Relaxed structures: Ti

Films of Ti with (0001) faces were cut to different thicknesses. Each has the bulk's composition, and bare surfaces. The in-plane lattice was held at the bulk's, and all atoms relaxed.

The (0001) surface of Ti (P6/mmm), 3.7 Å film, relaxed in PBEsol (GPAW):
4
Lattice="4.5135 0 0 -2.2567 3.9088 0 0 0 15.7947" pbc="T T F"
Ti 0 0 6.626
Ti 2.257 1.303 7.897
Ti 0 2.606 7.897
Ti 0 0 9.169

The (0001) surface of Ti (P6/mmm), 6.5 Å film, relaxed in PBEsol (GPAW):
7
Lattice="4.5135 0 0 -2.2567 3.9088 0 0 0 18.5895" pbc="T T F"
Ti 0 0 6.628
Ti 2.257 1.303 7.891
Ti 0 2.606 7.891
Ti 0 0 9.295
Ti 2.257 1.303 10.698
Ti 0 2.606 10.698
Ti 0 0 11.962

The (0001) surface of Ti (P6/mmm), 9.3 Å film, relaxed in PBEsol (GPAW):
10
Lattice="4.5135 0 0 -2.2567 3.9088 0 0 0 21.3842" pbc="T T F"
Ti 0 0 6.641
Ti 2.257 1.303 7.91
Ti 0 2.606 7.91
Ti 0 0 9.277
Ti 2.257 1.303 10.692
Ti 0 2.606 10.692
Ti 0 0 12.107
Ti 2.257 1.303 13.474
Ti 0 2.606 13.474
Ti 0 0 14.744

The (0001) surface of Ti (P6/mmm), 12.1 Å film, relaxed in PBEsol (GPAW):
13
Lattice="4.5135 0 0 -2.2567 3.9088 0 0 0 24.1789" pbc="T T F"
Ti 0 0 6.631
Ti 2.257 1.303 7.902
Ti 0 2.606 7.902
Ti 0 0 9.271
Ti 2.257 1.303 10.698
Ti 0 2.606 10.698
Ti 0 0 12.089
Ti 2.257 1.303 13.481
Ti 0 2.606 13.481
Ti 0 0 14.907
Ti 2.257 1.303 16.277
Ti 0 2.606 16.277
Ti 0 0 17.548
